Relaxed structures: IrCuAl2

Films of IrCuAl2 with (110) faces were cut to different thicknesses. Each has the bulk's composition, and bare surfaces. The in-plane lattice was held at the bulk's, and all atoms relaxed.

The (110) surface of IrCuAl2 (P4/mmm), 10.5 Å film, relaxed in PBEsol (VASP):
20
Lattice="5.9794 0 0 0 4.1935 0 0 0 21.3873" pbc="T T F"
Al 1.574 2.097 6.315
Al 4.406 2.097 6.315
Cu 0 0 6.474
Ir 2.99 0 6.592
Cu 0 2.097 8.529
Al 1.496 0 8.552
Al 4.484 0 8.552
Ir 2.99 2.097 8.666
Cu 0 0 10.694
Ir 2.99 0 10.694
Al 1.468 2.097 10.694
Al 4.512 2.097 10.694
Ir 2.99 2.097 12.721
Al 1.496 0 12.835
Al 4.484 0 12.835
Cu 0 2.097 12.858
Ir 2.99 0 14.795
Cu 0 0 14.914
Al 1.574 2.097 15.072
Al 4.406 2.097 15.072

The (110) surface of IrCuAl2 (P4/mmm), 12.6 Å film, relaxed in PBEsol (VASP):
24
Lattice="5.9794 0 0 0 4.1935 0 0 0 23.4841" pbc="T T F"
Al 1.58 2.097 6.311
Al 4.399 2.097 6.311
Cu 0 0 6.5
Ir 2.99 0 6.605
Cu 0 2.097 8.484
Al 1.49 0 8.567
Al 4.489 0 8.567
Ir 2.99 2.097 8.662
Cu 0 0 10.715
Ir 2.99 0 10.71
Al 1.469 2.097 10.676
Al 4.511 2.097 10.676
Al 1.469 0 12.808
Al 4.511 0 12.808
Cu 0 2.097 12.769
Ir 2.99 2.097 12.774
Ir 2.99 0 14.822
Al 1.49 2.097 14.917
Al 4.489 2.097 14.917
Cu 0 0 15
Ir 2.99 2.097 16.879
Cu 0 2.097 16.984
Al 1.58 0 17.173
Al 4.399 0 17.173
